Relaxed structures: VMoO5

In VMoO5, one V atom in 4 was replaced by Cr or In. All runs used one cell of 28 atoms, in which the atoms and the lattice relaxed.

Cr substituting for V in VMoO5 (P4/n), 1 in 4, spin-polarized, relaxed in r2SCAN+rVV10 (doubtful: the run may have ended in a false, metastable or unconverged electronic or spin state):
{"group": "I4", "cell": {"a": 9.28, "c": 8.051}, "sites": [["Cr", "2a", 0, 0, 0.5917], ["Mo", "8c", 0.2497, 0.2499, 0.2496], ["O", "2a", 0, 0, 0.3868], ["O", "2a", 0, 0, 0.8784], ["O", "4b", 0, 0.5, 0.1195], ["O", "8c", 0.1133, 0.1728, 0.1249], ["O", "8c", 0.1134, 0.672, 0.8733], ["O", "8c", 0.1135, 0.672, 0.3727], ["O", "8c", 0.1141, 0.1716, 0.6257], ["V", "2a", 0, 0, 0.0794], ["V", "4b", 0, 0.5, 0.4198]]}

Cr substituting for V in VMoO5 (P4/n), 1 in 4, spin-polarized, relaxed in rVV10:
{"group": "I4", "cell": {"a": 9.385, "c": 8.348}, "sites": [["Cr", "2a", 0, 0, 0.5922], ["Mo", "8c", 0.2494, 0.2494, 0.2496], ["O", "2a", 0, 0, 0.3945], ["O", "2a", 0, 0, 0.8796], ["O", "4b", 0, 0.5, 0.115], ["O", "8c", 0.1168, 0.1674, 0.1256], ["O", "8c", 0.117, 0.6677, 0.3719], ["O", "8c", 0.1173, 0.6669, 0.8717], ["O", "8c", 0.1175, 0.1677, 0.628], ["V", "2a", 0, 0, 0.0752], ["V", "4b", 0, 0.5, 0.4206]]}

In substituting for V in VMoO5 (P4/n), 1 in 4, spin-polarized, relaxed in r2SCAN+rVV10 (doubtful):
{"group": "I4", "cell": {"a": 9.524, "c": 7.803}, "sites": [["In", "2a", 0, 0, 0.6125], ["Mo", "8c", 0.2447, 0.7535, 0.2551], ["O", "2a", 0, 0, 0.3432], ["O", "2a", 0, 0, 0.8949], ["O", "4b", 0, 0.5, 0.1192], ["O", "8c", 0.1108, 0.6712, 0.3773], ["O", "8c", 0.1137, 0.6664, 0.8668], ["O", "8c", 0.1191, 0.1672, 0.12], ["O", "8c", 0.1219, 0.1869, 0.6233], ["V", "2a", 0, 0, 0.1155], ["V", "4b", 0, 0.5, 0.4129]]}

In substituting for V in VMoO5 (P4/n), 1 in 4, spin-polarized, relaxed in rVV10:
{"group": "I4", "cell": {"a": 9.698, "c": 7.916}, "sites": [["In", "2a", 0, 0, 0.887], ["Mo", "8c", 0.2451, 0.2471, 0.2439], ["O", "2a", 0, 0, 0.1565], ["O", "2a", 0, 0, 0.6047], ["O", "4b", 0, 0.5, 0.3824], ["O", "8c", 0.1142, 0.3344, 0.1227], ["O", "8c", 0.1162, 0.3387, 0.6336], ["O", "8c", 0.1247, 0.836, 0.3786], ["O", "8c", 0.1259, 0.8164, 0.8783], ["V", "2a", 0, 0, 0.3836], ["V", "4b", 0, 0.5, 0.0876]]}
